Relaxed structures: NiSb

In NiSb, every Ni atom was replaced by Pd or Pt. Each began in the structure of NiSb, and the atoms and the lattice relaxed within its symmetry.

NiSb (P63/mmc), relaxed in optB88-vdW (VASP):
{"group": "P6_3/mmc", "cell": {"a": 3.974, "c": 5.191}, "sites": [["Ni", "2a", 0, 0, 0], ["Sb", "2c", "1/3", "2/3", 0.25]]}

NiSb (P63/mmc), relaxed in AM05 (SIESTA):
{"group": "P6_3/mmc", "cell": {"a": 3.924, "c": 5.082}, "sites": [["Ni", "2a", 0, 0, 0], ["Sb", "2c", "1/3", "2/3", 0.25]]}

PdSb (P63/mmc), relaxed in optB88-vdW (VASP):
{"group": "P6_3/mmc", "cell": {"a": 4.146, "c": 5.706}, "sites": [["Pd", "2a", 0, 0, 0], ["Sb", "2c", "1/3", "2/3", 0.25]]}

PtSb (P63/mmc), relaxed in optB88-vdW (VASP):
{"group": "P6_3/mmc", "cell": {"a": 4.238, "c": 5.57}, "sites": [["Pt", "2a", 0, 0, 0], ["Sb", "2c", "1/3", "2/3", 0.25]]}

PtSb (P63/mmc), relaxed in AM05 (SIESTA):
{"group": "P6_3/mmc", "cell": {"a": 4.208, "c": 5.448}, "sites": [["Pt", "2a", 0, 0, 0], ["Sb", "2c", "1/3", "2/3", 0.25]]}

PtSb (P63/mmc), held on the lattice of NiSb, relaxed in optB88-vdW (VASP):
{"group": "P6_3/mmc", "cell": {"a": 3.974, "c": 5.192}, "sites": [["Pt", "2a", 0, 0, 0], ["Sb", "2c", "1/3", "2/3", 0.25]]}

PtSb (P63/mmc), held on the lattice of NiSb, relaxed in r2SCAN (our DFT code):
{"group": "P6_3/mmc", "cell": {"a": 3.929, "c": 5.123}, "sites": [["Pt", "2a", 0, 0, 0], ["Sb", "2c", "1/3", "2/3", 0.25]]}
